Relaxed structures: Ca2Ir3Si

In Ca2Ir3Si, every Ir atom was replaced by Cu, Pt or Au. Each began in the structure of Ca2Ir3Si, and the atoms and the lattice relaxed within its symmetry.

Ca2Ir3Si (R-3m), relaxed in SG4 (VASP):
{"group": "R-3m", "cell": {"a": 5.454, "c": 11.851}, "sites": [["Ca", "6c", 0, 0, 0.3756], ["Ir", "9d", 0, 0.5, 0.5], ["Si", "3a", 0, 0, 0]]}

Ca2Ir3Si (R-3m), relaxed in MS2 (VASP):
{"group": "R-3m", "cell": {"a": 5.463, "c": 11.931}, "sites": [["Ca", "6c", 0, 0, 0.3757], ["Ir", "9d", 0, 0.5, 0.5], ["Si", "3a", 0, 0, 0]]}

Ca2Ir3Si (R-3m), relaxed in HISS (our DFT code):
{"group": "R-3m", "cell": {"a": 5.505, "c": 11.636}, "sites": [["Ca", "6c", 0, 0, 0.3748], ["Ir", "9d", 0, 0.5, 0.5], ["Si", "3a", 0, 0, 0]]}

Ca2Ir3Si (R-3m), relaxed in vdW-DF2 (SIESTA):
{"group": "R-3m", "cell": {"a": 5.681, "c": 12.167}, "sites": [["Ca", "6c", 0, 0, 0.3743], ["Ir", "9d", 0, 0.5, 0.5], ["Si", "3a", 0, 0, 0]]}

Ca2Cu3Si (R-3m), relaxed in PBEsol (our DFT code):
{"group": "R-3m", "cell": {"a": 5.279, "c": 12.347}, "sites": [["Ca", "6c", 0, 0, 0.3742], ["Cu", "9d", 0, 0.5, 0.5], ["Si", "3a", 0, 0, 0]]}

Ca2Cu3Si (R-3m), relaxed in SG4 (VASP):
{"group": "R-3m", "cell": {"a": 5.293, "c": 12.401}, "sites": [["Ca", "6c", 0, 0, 0.3741], ["Cu", "9d", 0, 0.5, 0.5], ["Si", "3a", 0, 0, 0]]}

Ca2Cu3Si (R-3m), relaxed in LDA (GPAW):
{"group": "R-3m", "cell": {"a": 5.224, "c": 12.193}, "sites": [["Ca", "6c", 0, 0, 0.3744], ["Cu", "9d", 0, 0.5, 0.5], ["Si", "3a", 0, 0, 0]]}

Ca2Cu3Si (R-3m), relaxed in MS2 (VASP):
{"group": "R-3m", "cell": {"a": 5.289, "c": 12.564}, "sites": [["Ca", "6c", 0, 0, 0.3743], ["Cu", "9d", 0, 0.5, 0.5], ["Si", "3a", 0, 0, 0]]}

Ca2Cu3Si (R-3m), relaxed in HSE06 (our DFT code):
{"group": "R-3m", "cell": {"a": 5.358, "c": 12.834}, "sites": [["Ca", "6c", 0, 0, 0.3734], ["Cu", "9d", 0, 0.5, 0.5], ["Si", "3a", 0, 0, 0]]}

Ca2Cu3Si (R-3m), relaxed in HISS (our DFT code):
{"group": "R-3m", "cell": {"a": 5.357, "c": 12.847}, "sites": [["Ca", "6c", 0, 0, 0.3733], ["Cu", "9d", 0, 0.5, 0.5], ["Si", "3a", 0, 0, 0]]}

Ca2Cu3Si (R-3m), relaxed in vdW-DF2 (SIESTA):
{"group": "R-3m", "cell": {"a": 5.456, "c": 13.091}, "sites": [["Ca", "6c", 0, 0, 0.3737], ["Cu", "9d", 0, 0.5, 0.5], ["Si", "3a", 0, 0, 0]]}

Ca2Pt3Si (R-3m), relaxed in PBEsol (our DFT code):
{"group": "R-3m", "cell": {"a": 5.528, "c": 11.963}, "sites": [["Ca", "6c", 0, 0, 0.3751], ["Pt", "9d", 0, 0.5, 0.5], ["Si", "3a", 0, 0, 0]]}

Ca2Pt3Si (R-3m), relaxed in SG4 (VASP):
{"group": "R-3m", "cell": {"a": 5.521, "c": 11.984}, "sites": [["Ca", "6c", 0, 0, 0.3753], ["Pt", "9d", 0, 0.5, 0.5], ["Si", "3a", 0, 0, 0]]}

Ca2Pt3Si (R-3m), relaxed in LDA (GPAW):
{"group": "R-3m", "cell": {"a": 5.48, "c": 11.886}, "sites": [["Ca", "6c", 0, 0, 0.3754], ["Pt", "9d", 0, 0.5, 0.5], ["Si", "3a", 0, 0, 0]]}

Ca2Pt3Si (R-3m), relaxed in MS2 (VASP):
{"group": "R-3m", "cell": {"a": 5.534, "c": 12.057}, "sites": [["Ca", "6c", 0, 0, 0.3754], ["Pt", "9d", 0, 0.5, 0.5], ["Si", "3a", 0, 0, 0]]}

Ca2Pt3Si (R-3m), relaxed in HSE06 (our DFT code):
{"group": "R-3m", "cell": {"a": 5.59, "c": 11.954}, "sites": [["Ca", "6c", 0, 0, 0.3741], ["Pt", "9d", 0, 0.5, 0.5], ["Si", "3a", 0, 0, 0]]}

Ca2Pt3Si (R-3m), relaxed in HISS (our DFT code):
{"group": "R-3m", "cell": {"a": 5.581, "c": 11.91}, "sites": [["Ca", "6c", 0, 0, 0.3741], ["Pt", "9d", 0, 0.5, 0.5], ["Si", "3a", 0, 0, 0]]}

Ca2Pt3Si (R-3m), relaxed in vdW-DF2 (SIESTA):
{"group": "R-3m", "cell": {"a": 5.787, "c": 12.373}, "sites": [["Ca", "6c", 0, 0, 0.3732], ["Pt", "9d", 0, 0.5, 0.5], ["Si", "3a", 0, 0, 0]]}

Ca2Au3Si (R-3m), relaxed in PBEsol (our DFT code):
{"group": "R-3m", "cell": {"a": 5.677, "c": 12.633}, "sites": [["Au", "9d", 0, 0.5, 0.5], ["Ca", "6c", 0, 0, 0.3734], ["Si", "3a", 0, 0, 0]]}

Ca2Au3Si (R-3m), relaxed in SG4 (VASP):
{"group": "R-3m", "cell": {"a": 5.668, "c": 12.653}, "sites": [["Au", "9d", 0, 0.5, 0.5], ["Ca", "6c", 0, 0, 0.3736], ["Si", "3a", 0, 0, 0]]}

Ca2Au3Si (R-3m), relaxed in LDA (GPAW):
{"group": "R-3m", "cell": {"a": 5.648, "c": 12.5}, "sites": [["Au", "9d", 0, 0.5, 0.5], ["Ca", "6c", 0, 0, 0.3735], ["Si", "3a", 0, 0, 0]]}

Ca2Au3Si (R-3m), relaxed in MS2 (VASP):
{"group": "R-3m", "cell": {"a": 5.68, "c": 12.757}, "sites": [["Au", "9d", 0, 0.5, 0.5], ["Ca", "6c", 0, 0, 0.3737], ["Si", "3a", 0, 0, 0]]}

Ca2Au3Si (R-3m), relaxed in HSE06 (our DFT code):
{"group": "R-3m", "cell": {"a": 5.698, "c": 12.994}, "sites": [["Au", "9d", 0, 0.5, 0.5], ["Ca", "6c", 0, 0, 0.3728], ["Si", "3a", 0, 0, 0]]}

Ca2Au3Si (R-3m), relaxed in HISS (our DFT code):
{"group": "R-3m", "cell": {"a": 5.69, "c": 12.985}, "sites": [["Au", "9d", 0, 0.5, 0.5], ["Ca", "6c", 0, 0, 0.3728], ["Si", "3a", 0, 0, 0]]}

Ca2Au3Si (R-3m), relaxed in vdW-DF2 (SIESTA):
{"group": "R-3m", "cell": {"a": 5.998, "c": 13.167}, "sites": [["Au", "9d", 0, 0.5, 0.5], ["Ca", "6c", 0, 0, 0.3716], ["Si", "3a", 0, 0, 0]]}

Ca2Cu3Si (R-3m), held on the lattice of Ca2Ir3Si, relaxed in r2SCAN (our DFT code):
{"group": "R-3m", "cell": {"a": 5.495, "c": 11.836}, "sites": [["Ca", "6c", 0, 0, 0.3726], ["Cu", "9d", 0, 0.5, 0.5], ["Si", "3a", 0, 0, 0]]}

Ca2Cu3Si (R-3m), held on the lattice of Ca2Ir3Si, relaxed in PBEsol (our DFT code):
{"group": "R-3m", "cell": {"a": 5.455, "c": 11.815}, "sites": [["Ca", "6c", 0, 0, 0.3727], ["Cu", "9d", 0, 0.5, 0.5], ["Si", "3a", 0, 0, 0]]}

Ca2Cu3Si (R-3m), held on the lattice of Ca2Ir3Si, relaxed in SG4 (VASP):
{"group": "R-3m", "cell": {"a": 5.454, "c": 11.852}, "sites": [["Ca", "6c", 0, 0, 0.3727], ["Cu", "9d", 0, 0.5, 0.5], ["Si", "3a", 0, 0, 0]]}

Ca2Cu3Si (R-3m), held on the lattice of Ca2Ir3Si, relaxed in LDA (GPAW):
{"group": "R-3m", "cell": {"a": 5.412, "c": 11.729}, "sites": [["Ca", "6c", 0, 0, 0.3727], ["Cu", "9d", 0, 0.5, 0.5], ["Si", "3a", 0, 0, 0]]}

Ca2Cu3Si (R-3m), held on the lattice of Ca2Ir3Si, relaxed in MS2 (VASP):
{"group": "R-3m", "cell": {"a": 5.463, "c": 11.931}, "sites": [["Ca", "6c", 0, 0, 0.3726], ["Cu", "9d", 0, 0.5, 0.5], ["Si", "3a", 0, 0, 0]]}

Ca2Cu3Si (R-3m), held on the lattice of Ca2Ir3Si, relaxed in HSE06 (our DFT code):
{"group": "R-3m", "cell": {"a": 5.508, "c": 11.719}, "sites": [["Ca", "6c", 0, 0, 0.3722], ["Cu", "9d", 0, 0.5, 0.5], ["Si", "3a", 0, 0, 0]]}

Ca2Cu3Si (R-3m), held on the lattice of Ca2Ir3Si, relaxed in HISS (our DFT code):
{"group": "R-3m", "cell": {"a": 5.505, "c": 11.638}, "sites": [["Ca", "6c", 0, 0, 0.3721], ["Cu", "9d", 0, 0.5, 0.5], ["Si", "3a", 0, 0, 0]]}

Ca2Cu3Si (R-3m), held on the lattice of Ca2Ir3Si, relaxed in vdW-DF2 (SIESTA):
{"group": "R-3m", "cell": {"a": 5.682, "c": 12.165}, "sites": [["Ca", "6c", 0, 0, 0.3714], ["Cu", "9d", 0, 0.5, 0.5], ["Si", "3a", 0, 0, 0]]}
